Relaxed structures: Y2Si2O7

In Y2Si2O7, a fraction x of the Si atoms was replaced by Ge. Every composition used one cell of 22 atoms with 4 of these sites, and the atoms and the lattice relaxed.

Y4Si3GeO14 (Pm), relaxed in PBEsol:
{"group": "Pm", "cell": {"a": 5.068, "b": 8.068, "c": 7.384, "beta": 109.26}, "sites": [["Ge", "1b", 0.1555, 0.5, 0.5836], ["O", "1a", 0.0083, 0, 0.6659], ["O", "1a", 0.0721, 0, 0.312], ["O", "1a", 0.5739, 0, 0.8183], ["O", "1b", 0.0004, 0.5, 0.3248], ["O", "1b", 0.4322, 0.5, 0.1844], ["O", "1b", 0.9053, 0.5, 0.6964], ["O", "2c", 0.2165, 0.1659, 0.9675], ["O", "2c", 0.3319, 0.3137, 0.5929], ["O", "2c", 0.6695, 0.1703, 0.4064], ["O", "2c", 0.7808, 0.3325, 0.0292], ["Si", "1a", 0.2881, 0, 0.8692], ["Si", "1a", 0.8478, 0, 0.4255], ["Si", "1b", 0.7138, 0.5, 0.1273], ["Y", "2c", 0.2315, 0.2586, 0.251], ["Y", "2c", 0.7711, 0.2362, 0.7492]]}

Y2SiGeO7 (P21/m), relaxed in PBEsol:
{"group": "P2_1/m", "cell": {"a": 5.161, "b": 8.022, "c": 7.407, "beta": 109.9}, "sites": [["Ge", "2e", 0.4355, 0.75, 0.1208], ["O", "2e", 0.21, 0.25, 0.8094], ["O", "2e", 0.2579, 0.25, 0.3127], ["O", "2e", 0.3391, 0.75, 0.3374], ["O", "4f", 0.2451, 0.572, 0.0257], ["O", "4f", 0.2555, 0.5788, 0.5971], ["Si", "2e", 0.4116, 0.75, 0.576], ["Y", "4f", 0.04, 0.5073, 0.2573]]}

Y2SiGeO7 (P21/m), relaxed in r2SCAN+D3(BJ)-ATM:
{"group": "P2_1/m", "cell": {"a": 5.153, "b": 8.043, "c": 7.411, "beta": 109.92}, "sites": [["Ge", "2e", 0.4359, 0.75, 0.1223], ["O", "2e", 0.2109, 0.25, 0.81], ["O", "2e", 0.2585, 0.25, 0.3125], ["O", "2e", 0.3442, 0.75, 0.3388], ["O", "4f", 0.2472, 0.5735, 0.0265], ["O", "4f", 0.2576, 0.5802, 0.5972], ["Si", "2e", 0.4125, 0.75, 0.5754], ["Y", "4f", 0.0394, 0.5067, 0.2569]]}

Y4SiGe3O14 (Pm), relaxed in PBEsol:
{"group": "Pm", "cell": {"a": 5.201, "b": 8.059, "c": 7.449, "beta": 109.91}, "sites": [["Ge", "1a", 0.5655, 0, 0.8775], ["Ge", "1b", 0.4203, 0.5, 0.5855], ["Ge", "1b", 0.4294, 0.5, 0.1193], ["O", "1a", 0.2143, 0, 0.813], ["O", "1a", 0.2571, 0, 0.3128], ["O", "1a", 0.6616, 0, 0.6621], ["O", "1b", 0.3227, 0.5, 0.3287], ["O", "1b", 0.7732, 0.5, 0.696], ["O", "1b", 0.7822, 0.5, 0.1897], ["O", "2c", 0.244, 0.3213, 0.0242], ["O", "2c", 0.2546, 0.3142, 0.5966], ["O", "2c", 0.7426, 0.1701, 0.4025], ["O", "2c", 0.7551, 0.1769, 0.9729], ["Si", "1a", 0.5856, 0, 0.4232], ["Y", "2c", 0.034, 0.2569, 0.2553], ["Y", "2c", 0.9637, 0.2379, 0.7446]]}

Y2Ge2O7 (P21/m), relaxed in r2SCAN:
{"group": "P2_1/m", "cell": {"a": 5.246, "b": 8.127, "c": 7.522, "beta": 109.9}, "sites": [["Ge", "2e", 0.4234, 0.75, 0.5839], ["Ge", "2e", 0.4278, 0.75, 0.122], ["O", "2e", 0.2244, 0.25, 0.814], ["O", "2e", 0.2281, 0.25, 0.3053], ["O", "2e", 0.3262, 0.75, 0.3298], ["O", "4f", 0.2448, 0.5741, 0.0261], ["O", "4f", 0.2573, 0.5675, 0.5964], ["Y", "4f", 0.0283, 0.511, 0.2528]]}

Y2Ge2O7 (P21/m), relaxed in PBEsol:
{"group": "P2_1/m", "cell": {"a": 5.241, "b": 8.089, "c": 7.492, "beta": 109.79}, "sites": [["Ge", "2e", 0.4235, 0.75, 0.5853], ["Ge", "2e", 0.4284, 0.75, 0.1202], ["O", "2e", 0.2221, 0.25, 0.8139], ["O", "2e", 0.2262, 0.25, 0.3043], ["O", "2e", 0.3221, 0.75, 0.3286], ["O", "4f", 0.2437, 0.5723, 0.0252], ["O", "4f", 0.256, 0.5656, 0.5963], ["Y", "4f", 0.0299, 0.5117, 0.2533]]}

Y2Ge2O7 (P21/m), relaxed in r2SCAN+D3(BJ)-ATM:
{"group": "P2_1/m", "cell": {"a": 5.23, "b": 8.109, "c": 7.496, "beta": 109.8}, "sites": [["Ge", "2e", 0.4238, 0.75, 0.5843], ["Ge", "2e", 0.429, 0.75, 0.1212], ["O", "2e", 0.2227, 0.25, 0.8146], ["O", "2e", 0.2273, 0.25, 0.3045], ["O", "2e", 0.3278, 0.75, 0.3299], ["O", "4f", 0.2457, 0.5737, 0.0257], ["O", "4f", 0.2582, 0.5669, 0.5967], ["Y", "4f", 0.0297, 0.5111, 0.253]]}
